Relaxed structures: RuCoGaGe

In RuCoGaGe, one Ga atom in 8 was replaced by Si, Sn or Hg. All runs used one cell of 32 atoms, in which the atoms and the lattice relaxed.

RuCoGaGe (F-43m), relaxed in PBEsol:
{"group": "F-43m", "cell": {"a": 5.87}, "sites": [["Co", "4a", 0, 0, 0], ["Ga", "4d", 0.25, 0.25, 0.75], ["Ge", "4c", 0.25, 0.25, 0.25], ["Ru", "4b", 0, 0, 0.5]]}

RuCoGaGe (F-43m), relaxed in r2SCAN+rVV10:
{"group": "F-43m", "cell": {"a": 5.864}, "sites": [["Co", "4a", 0, 0, 0], ["Ga", "4d", 0.25, 0.25, 0.75], ["Ge", "4c", 0.25, 0.25, 0.25], ["Ru", "4b", 0, 0, 0.5]]}

RuCoGaGe (F-43m), relaxed in HSE06:
{"group": "F-43m", "cell": {"a": 5.867}, "sites": [["Co", "4a", 0, 0, 0], ["Ga", "4d", 0.25, 0.25, 0.75], ["Ge", "4c", 0.25, 0.25, 0.25], ["Ru", "4b", 0, 0, 0.5]]}

RuCoGaGe (F-43m), relaxed in HSE03:
{"group": "F-43m", "cell": {"a": 5.874}, "sites": [["Co", "4a", 0, 0, 0], ["Ga", "4d", 0.25, 0.25, 0.75], ["Ge", "4c", 0.25, 0.25, 0.25], ["Ru", "4b", 0, 0, 0.5]]}

Si substituting for Ga in RuCoGaGe (F-43m), 1 in 8, relaxed in r2SCAN:
{"group": "F-43m", "cell": {"a": 11.752}, "sites": [["Co", "16e", 0.1242, 0.1242, 0.1242], ["Co", "16e", 0.1275, 0.1275, 0.6275], ["Ga", "4c", 0.25, 0.25, 0.25], ["Ga", "24f", 0, 0, 0.2492], ["Ge", "4a", 0, 0, 0], ["Ge", "4b", 0, 0, 0.5], ["Ge", "24g", 0.0014, 0.25, 0.25], ["Ru", "16e", 0.1244, 0.1244, 0.3756], ["Ru", "16e", 0.1282, 0.1282, 0.8718], ["Si", "4d", 0.25, 0.25, 0.75]]}

Si substituting for Ga in RuCoGaGe (F-43m), 1 in 8, relaxed in PBEsol:
{"group": "F-43m", "cell": {"a": 11.725}, "sites": [["Co", "16e", 0.1243, 0.1243, 0.1243], ["Co", "16e", 0.1275, 0.1275, 0.6275], ["Ga", "4c", 0.25, 0.25, 0.25], ["Ga", "24f", 0, 0, 0.2491], ["Ge", "4a", 0, 0, 0], ["Ge", "4b", 0, 0, 0.5], ["Ge", "24g", 0.0014, 0.25, 0.25], ["Ru", "16e", 0.1243, 0.1243, 0.3757], ["Ru", "16e", 0.128, 0.128, 0.872], ["Si", "4d", 0.25, 0.25, 0.75]]}

Si substituting for Ga in RuCoGaGe (F-43m), 1 in 8, relaxed in r2SCAN+rVV10:
{"group": "F-43m", "cell": {"a": 11.717}, "sites": [["Co", "16e", 0.1242, 0.1242, 0.1242], ["Co", "16e", 0.1274, 0.1274, 0.6274], ["Ga", "4c", 0.25, 0.25, 0.25], ["Ga", "24f", 0, 0, 0.2492], ["Ge", "4a", 0, 0, 0], ["Ge", "4b", 0, 0, 0.5], ["Ge", "24g", 0.0014, 0.25, 0.25], ["Ru", "16e", 0.1244, 0.1244, 0.3756], ["Ru", "16e", 0.1281, 0.1281, 0.8719], ["Si", "4d", 0.25, 0.25, 0.75]]}

Si substituting for Ga in RuCoGaGe (F-43m), 1 in 8, relaxed in HSE06:
{"group": "F-43m", "cell": {"a": 11.716}, "sites": [["Co", "16e", 0.1243, 0.1243, 0.1243], ["Co", "16e", 0.1274, 0.1274, 0.6274], ["Ga", "4c", 0.25, 0.25, 0.25], ["Ga", "24f", 0, 0, 0.2493], ["Ge", "4a", 0, 0, 0], ["Ge", "4b", 0, 0, 0.5], ["Ge", "24g", 0.0013, 0.25, 0.25], ["Ru", "16e", 0.1246, 0.1246, 0.3754], ["Ru", "16e", 0.1284, 0.1284, 0.8716], ["Si", "4d", 0.25, 0.25, 0.75]]}

Sn substituting for Ga in RuCoGaGe (F-43m), 1 in 8, relaxed in r2SCAN:
{"group": "F-43m", "cell": {"a": 11.841}, "sites": [["Co", "16e", 0.1227, 0.1227, 0.6227], ["Co", "16e", 0.1253, 0.1253, 0.1253], ["Ga", "4c", 0.25, 0.25, 0.25], ["Ga", "24f", 0, 0, 0.2502], ["Ge", "4a", 0, 0, 0], ["Ge", "4b", 0, 0, 0.5], ["Ge", "24g", 0.0038, 0.25, 0.25], ["Ru", "16e", 0.1225, 0.1225, 0.8775], ["Ru", "16e", 0.1249, 0.1249, 0.3751], ["Sn", "4d", 0.25, 0.25, 0.75]]}

Sn substituting for Ga in RuCoGaGe (F-43m), 1 in 8, relaxed in PBEsol:
{"group": "F-43m", "cell": {"a": 11.809}, "sites": [["Co", "16e", 0.1227, 0.1227, 0.6227], ["Co", "16e", 0.1253, 0.1253, 0.1253], ["Ga", "4c", 0.25, 0.25, 0.25], ["Ga", "24f", 0, 0, 0.2503], ["Ge", "4a", 0, 0, 0], ["Ge", "4b", 0, 0, 0.5], ["Ge", "24g", 0.0036, 0.25, 0.25], ["Ru", "16e", 0.1225, 0.1225, 0.8775], ["Ru", "16e", 0.1249, 0.1249, 0.3751], ["Sn", "4d", 0.25, 0.25, 0.75]]}

Sn substituting for Ga in RuCoGaGe (F-43m), 1 in 8, relaxed in r2SCAN+rVV10:
{"group": "F-43m", "cell": {"a": 11.804}, "sites": [["Co", "16e", 0.1228, 0.1228, 0.6228], ["Co", "16e", 0.1253, 0.1253, 0.1253], ["Ga", "4c", 0.25, 0.25, 0.25], ["Ga", "24f", 0, 0, 0.2502], ["Ge", "4a", 0, 0, 0], ["Ge", "4b", 0, 0, 0.5], ["Ge", "24g", 0.0037, 0.25, 0.25], ["Ru", "16e", 0.1226, 0.1226, 0.8774], ["Ru", "16e", 0.1249, 0.1249, 0.3751], ["Sn", "4d", 0.25, 0.25, 0.75]]}

Sn substituting for Ga in RuCoGaGe (F-43m), 1 in 8, relaxed in HSE06:
{"group": "F-43m", "cell": {"a": 11.802}, "sites": [["Co", "16e", 0.123, 0.123, 0.623], ["Co", "16e", 0.1253, 0.1253, 0.1253], ["Ga", "4c", 0.25, 0.25, 0.25], ["Ga", "24f", 0, 0, 0.2501], ["Ge", "4a", 0, 0, 0], ["Ge", "4b", 0, 0, 0.5], ["Ge", "24g", 0.004, 0.25, 0.25], ["Ru", "16e", 0.1228, 0.1228, 0.8772], ["Ru", "16e", 0.1249, 0.1249, 0.3751], ["Sn", "4d", 0.25, 0.25, 0.75]]}

Hg substituting for Ga in RuCoGaGe (F-43m), 1 in 8, relaxed in r2SCAN:
{"group": "F-43m", "cell": {"a": 11.826}, "sites": [["Co", "16e", 0.1203, 0.1203, 0.6203], ["Co", "16e", 0.1265, 0.1265, 0.1265], ["Ga", "4c", 0.25, 0.25, 0.25], ["Ga", "24f", 0, 0, 0.2508], ["Ge", "4a", 0, 0, 0], ["Ge", "4b", 0, 0, 0.5], ["Ge", "24g", 0.0018, 0.25, 0.25], ["Hg", "4d", 0.25, 0.25, 0.75], ["Ru", "16e", 0.1201, 0.1201, 0.8799], ["Ru", "16e", 0.1259, 0.1259, 0.3741]]}

Hg substituting for Ga in RuCoGaGe (F-43m), 1 in 8, relaxed in PBEsol:
{"group": "F-43m", "cell": {"a": 11.797}, "sites": [["Co", "16e", 0.1206, 0.1206, 0.6206], ["Co", "16e", 0.1263, 0.1263, 0.1263], ["Ga", "4c", 0.25, 0.25, 0.25], ["Ga", "24f", 0, 0, 0.2507], ["Ge", "4a", 0, 0, 0], ["Ge", "4b", 0, 0, 0.5], ["Ge", "24g", 0.0015, 0.25, 0.25], ["Hg", "4d", 0.25, 0.25, 0.75], ["Ru", "16e", 0.1205, 0.1205, 0.8795], ["Ru", "16e", 0.1258, 0.1258, 0.3742]]}

Hg substituting for Ga in RuCoGaGe (F-43m), 1 in 8, relaxed in r2SCAN+rVV10:
{"group": "F-43m", "cell": {"a": 11.788}, "sites": [["Co", "16e", 0.1204, 0.1204, 0.6204], ["Co", "16e", 0.1264, 0.1264, 0.1264], ["Ga", "4c", 0.25, 0.25, 0.25], ["Ga", "24f", 0, 0, 0.2508], ["Ge", "4a", 0, 0, 0], ["Ge", "4b", 0, 0, 0.5], ["Ge", "24g", 0.0017, 0.25, 0.25], ["Hg", "4d", 0.25, 0.25, 0.75], ["Ru", "16e", 0.1202, 0.1202, 0.8798], ["Ru", "16e", 0.1259, 0.1259, 0.3741]]}

Hg substituting for Ga in RuCoGaGe (F-43m), 1 in 8, relaxed in HSE06:
{"group": "F-43m", "cell": {"a": 11.793}, "sites": [["Co", "16e", 0.1205, 0.1205, 0.6205], ["Co", "16e", 0.1261, 0.1261, 0.1261], ["Ga", "4c", 0.25, 0.25, 0.25], ["Ga", "24f", 0, 0, 0.2505], ["Ge", "4a", 0, 0, 0], ["Ge", "4b", 0, 0, 0.5], ["Ge", "24g", 0.0015, 0.25, 0.25], ["Hg", "4d", 0.25, 0.25, 0.75], ["Ru", "16e", 0.1202, 0.1202, 0.8798], ["Ru", "16e", 0.1257, 0.1257, 0.3743]]}

Hg substituting for Ga in RuCoGaGe (F-43m), 1 in 8, relaxed in HSE03:
{"group": "F-43m", "cell": {"a": 11.808}, "sites": [["Co", "16e", 0.1205, 0.1205, 0.6205], ["Co", "16e", 0.1261, 0.1261, 0.1261], ["Ga", "4c", 0.25, 0.25, 0.25], ["Ga", "24f", 0, 0, 0.2505], ["Ge", "4a", 0, 0, 0], ["Ge", "4b", 0, 0, 0.5], ["Ge", "24g", 0.0015, 0.25, 0.25], ["Hg", "4d", 0.25, 0.25, 0.75], ["Ru", "16e", 0.1202, 0.1202, 0.8798], ["Ru", "16e", 0.1257, 0.1257, 0.3743]]}
